Relaxed structures: Ge5SiN8

Biaxial strain was applied to Ge5SiN8 in the (11-20) plane. Positive strain is tensile. Indices refer to the conventional cell of the ordered crystal (R-3m). On the cubic axes of the simpler crystal in which Si and Ge aren't told apart, (11-20) is of the type {110}. The atoms and the rest of the lattice relaxed, so that the only stress is the imposed one.

Ge5SiN8 (R-3m), +0.75% biaxial strain in the (11-20) plane, relaxed in PBE (GPAW):
{"group": "C2/m", "cell": {"a": 10.154, "b": 5.81, "c": 5.865, "beta": 125.2}, "sites": [["Ge", "2c", 0, 0, 0.5], ["Ge", "4e", 0.25, 0.25, 0], ["Ge", "4i", 0.1268, 0.5, 0.3741], ["N", "4i", 0.2345, 0, 0.2216], ["N", "4i", 0.2401, 0, 0.7584], ["N", "8j", 0.0067, 0.2286, 0.7655], ["Si", "2a", 0, 0, 0]]}

Ge5SiN8 (R-3m), +1.5% biaxial strain in the (11-20) plane, relaxed in PBE (GPAW):
{"group": "C2/m", "cell": {"a": 10.23, "b": 5.795, "c": 5.908, "beta": 125.2}, "sites": [["Ge", "2c", 0, 0, 0.5], ["Ge", "4e", 0.25, 0.25, 0], ["Ge", "4i", 0.1273, 0.5, 0.3743], ["N", "4i", 0.234, 0, 0.2211], ["N", "4i", 0.2395, 0, 0.7578], ["N", "8j", 0.007, 0.2287, 0.7659], ["Si", "2a", 0, 0, 0]]}

Ge5SiN8 (R-3m), +2.25% biaxial strain in the (11-20) plane, relaxed in PBE (GPAW):
{"group": "C2/m", "cell": {"a": 10.306, "b": 5.781, "c": 5.952, "beta": 125.2}, "sites": [["Ge", "2c", 0, 0, 0.5], ["Ge", "4e", 0.25, 0.25, 0], ["Ge", "4i", 0.1277, 0.5, 0.3745], ["N", "4i", 0.2336, 0, 0.2205], ["N", "4i", 0.2388, 0, 0.7572], ["N", "8j", 0.0071, 0.2289, 0.7662], ["Si", "2a", 0, 0, 0]]}

Ge5SiN8 (R-3m), +2.25% biaxial strain in the (11-20) plane, other dimensions held, relaxed in PBE (GPAW):
{"group": "C2/m", "cell": {"a": 10.306, "b": 5.827, "c": 5.952, "beta": 125.2}, "sites": [["Ge", "2c", 0, 0, 0.5], ["Ge", "4e", 0.25, 0.25, 0], ["Ge", "4i", 0.1273, 0.5, 0.3741], ["N", "4i", 0.2338, 0, 0.2203], ["N", "4i", 0.2392, 0, 0.7579], ["N", "8j", 0.0071, 0.2284, 0.766], ["Si", "2a", 0, 0, 0]]}
